Computed properties of Ir4In3Pb3 (P2/m)

This crystal was modelled from Ir2In3 (P-3m1) by making a 1 + 1 superlattice of In and Pb (11-20) planes.

How was it computed?
r2SCAN: meta-GGA DFT (our DFT code), gave the structure
HSE06: hybrid DFT (our DFT code), relaxed for itself
PBEsol: plane-wave DFT (our DFT code), relaxed for itself
HISS+SOC: hybrid DFT (our DFT code), at the r2SCAN geometry

Computing times, on virtual CPUs of a shared AMD EPYC server
Method | k-points | One run
r2SCAN (our DFT code) | 7×6×4 | 96 s on 1 CPU
r2SCAN (VASP) | 7×6×4 | not given
PBEsol (our DFT code) | 7×6×4 | 71 s on 1 CPU
LAK (VASP) | 7×6×4 | not given
OFR2 (VASP) | 7×6×4 | not given
HISS+SOC (our DFT code) | 7×6×4 | 6.7 min on 16 CPUs
HSE06 (our DFT code) | 7×6×4 | 1.8 min on 8 CPUs
One run is the wall time to compute the 10-atom cell from scratch, at fixed geometry with those k-points, plus any analysis of its bands, orbitals and charges, which differs between methods.

HSE06 tends to make a metal's bands too wide and its moments too large, so a GGA is often nearer to measurement. HISS+SOC tends to make a metal's bands too wide and its moments too large, so a GGA is often nearer to measurement. HISS is a doubly range-separated hybrid on PBE, with exact exchange only at middle range. The density of states is a broadened average over interpolated bands, and can be 20% or more from the value at the Fermi level itself.

Where are the atoms?
Monoclinic, P2/m (No. 10), with a = 5.555 Å, b = 4.616 Å, c = 8.069 Å, β = 90.0°
Pb 1a (0, 0, 0), 2m (0.646, 0, 0.331)
In 1f (0, 1/2, 1/2), 2n (0.348, 1/2, 0.163)
Ir 2m (0.152, 0, 0.336), 2n (0.157, 1/2, 0.831)

What does the calculation predict?
Property | Method and value
Formation energy (eV/atom) | r2SCAN gives 0.042, HSE06 gives −0.007, PBEsol gives 0.124
Volume per atom (Å³) | r2SCAN gives 20.69, HSE06 gives 20.48, PBEsol gives 20.41
Bulk modulus (GPa) | PBEsol gives 132
Density of states within 0.4 eV of E_F (states/eV per atom) | r2SCAN gives 0.42, HSE06 gives 0.33, PBEsol gives 0.44, HISS+SOC gives 0.34
Shear modulus (GPa) | PBEsol gives 36
Debye temperature from elasticity (K) | PBEsol gives 196

It has no band gap in r2SCAN. It has none in HISS+SOC or HSE06 either. Local-orbital optB88-vdW in the program CP2K disagrees on the formation energy, giving 0.265 eV/atom.

What is known of its stability?
At 0 K, PBEsol finds no imaginary vibration at the zone centre. In r2SCAN it is unstable against its elements.